Computed properties of VAlBi (P3112)

The starting structure is that of NbSi2 (P6_422), with Nb replaced by V and Si replaced by equal parts of Al and Bi in one ordered arrangement.

Method
We optimised the atoms and lattice with plane-wave PBE in VASP, keeping the symmetry. For comparison we relaxed it with the machine-learned potential SevenNet-0.

Computing times, on virtual CPUs of a shared server
Method | k-points | One run
PBE (VASP) | 7×7×4 | 2.6 min on 4 CPUs
SevenNet-0 | n/a | under 1 s on 1 CPU
One run is the wall time to compute the 9-atom cell from scratch, at fixed geometry with those k-points, plus any analysis of its bands, orbitals and charges, which differs between methods.

The density of states is a broadened average over interpolated bands, and can be 20% or more from the value at the Fermi level itself. The spins were started parallel, and another order may lie lower.

Structure
{"space_group": "P3112 (No. 151)", "abc_angstrom": [5.195, 5.195, 7.244], "angles": [90, 90, 120], "sites": [["Al", "3a", 0.3643, 0.1822, 0], ["V", "3a", 0.998, 0.499, 0], ["Bi", "3a", 0.6783, 0.8391, 0]]}

Properties
Property | PBE | SevenNet-0
Formation energy (eV/atom) | 0.220 | 0.260
Spin moment per atom (μB) | 0.24 | n/a
Volume per atom (Å³) | 18.81 | 19.28
Bulk modulus (GPa) | n/a | 65
Density of states at E_F (states/eV per atom) | 0.61 | n/a

It has no band gap in PBE, and the states at the Fermi level are mainly V d.

Stability
At 0 K, SevenNet-0 finds a vibration that is very soft or unstable. In PBE it is unstable against its elements.